Relaxed structures: GeTe

Films of GeTe with (11-20) faces were cut to different thicknesses. Each has the bulk's composition, and bare surfaces. The in-plane lattice was held at the bulk's, and all atoms relaxed.

The (11-20) surface of GeTe (R3m), 6.2 Å film, relaxed in PBEsol (GPAW):
6
Lattice="5.9287 0.0092 0 -0.1086 4.2268 0 0 0 17.1602" pbc="T T F"
Te 5.655 2.243 6.563
Ge 3.095 2.182 6.686
Te 2.804 0.065 8.58
Ge 5.772 0.112 8.58
Ge 3.095 2.182 10.474
Te 5.655 2.243 10.597

The (11-20) surface of GeTe (R3m), 8.3 Å film, relaxed in PBEsol (GPAW):
8
Lattice="5.9287 0.0092 0 -0.1086 4.2268 0 0 0 19.2403" pbc="T T F"
Te 5.729 2.215 6.392
Ge 2.946 2.206 6.823
Ge 5.902 0.095 8.193
Te 2.842 0.093 8.612
Te 5.752 2.211 10.629
Ge 2.883 2.204 11.047
Ge 0.036 0.088 12.417
Te 2.819 0.097 12.848

The (11-20) surface of GeTe (R3m), 10.4 Å film, relaxed in PBEsol (GPAW):
10
Lattice="5.9287 0.0092 0 -0.1086 4.2268 0 0 0 21.3205" pbc="T T F"
Te 5.677 2.237 6.547
Ge 3.022 2.191 6.724
Ge 5.841 0.103 8.459
Te 2.814 0.079 8.569
Ge 3.077 2.179 10.66
Te 5.708 2.238 10.66
Te 2.814 0.079 12.751
Ge 5.841 0.103 12.862
Ge 3.022 2.191 14.596
Te 5.677 2.237 14.773

The (11-20) surface of GeTe (R3m), 12.5 Å film, relaxed in PBEsol (GPAW):
12
Lattice="5.9287 0.0092 0 -0.1086 4.2268 0 0 0 23.4006" pbc="T T F"
Te 5.706 2.22 6.395
Ge 2.951 2.206 6.79
Ge 5.88 0.096 8.22
Te 2.828 0.095 8.594
Te 5.75 2.213 10.589
Ge 2.96 2.197 10.959
Ge 0.05 0.079 12.441
Te 2.84 0.095 12.811
Te 5.738 2.213 14.807
Ge 2.862 2.205 15.181
Ge 0.041 0.088 16.611
Te 2.796 0.102 17.005
